Relaxed structures: Cu2NiSn

Films of Cu2NiSn with (100) faces were cut to different thicknesses. Each has the bulk's composition, and bare surfaces. Indices refer to the conventional cell of the ordered crystal (Pmn21). The in-plane lattice was held at the bulk's, and all atoms relaxed.

The (100) surface of Cu2NiSn (Pmn21), 4.3 Å film, relaxed in PBEsol (VASP):
8
Lattice="4.611 0 0 0 5.4012 0 0 0 15.1314" pbc="T T F"
Sn 1.507 2.656 6.26
Cu 1.483 0.012 6.518
Cu 3.782 4.122 6.554
Ni 3.794 1.312 6.712
Ni 0.817 4.012 8.419
Cu 0.829 1.421 8.577
Cu 3.128 2.713 8.613
Sn 3.104 5.357 8.871

The (100) surface of Cu2NiSn (Pmn21), 6.4 Å film, relaxed in PBEsol (VASP):
12
Lattice="4.611 0 0 0 5.4012 0 0 0 17.2628" pbc="T T F"
Sn 1.526 2.668 6.285
Cu 3.845 4.055 6.503
Ni 3.825 1.356 6.62
Cu 1.415 5.396 6.555
Cu 0.778 1.456 8.631
Cu 3.128 2.719 8.631
Ni 0.801 4.002 8.631
Sn 3.111 5.381 8.631
Ni 3.825 1.356 10.643
Cu 1.415 5.396 10.708
Cu 3.845 4.055 10.759
Sn 1.526 2.668 10.978

The (100) surface of Cu2NiSn (Pmn21), 8.5 Å film, relaxed in PBEsol (VASP):
16
Lattice="4.611 0 0 0 5.4012 0 0 0 19.3942" pbc="T T F"
Sn 1.56 2.659 6.286
Cu 3.872 4.047 6.516
Cu 1.458 5.392 6.54
Ni 3.84 1.38 6.624
Cu 0.774 1.393 8.604
Ni 0.821 4.016 8.592
Sn 3.123 5.398 8.639
Cu 3.198 2.72 8.667
Cu 1.413 0.02 10.727
Ni 3.79 1.316 10.802
Sn 1.488 2.698 10.755
Cu 3.837 4.093 10.791
Ni 0.771 4.08 12.77
Cu 0.739 1.346 12.879
Cu 3.153 2.692 12.855
Sn 3.051 5.36 13.108
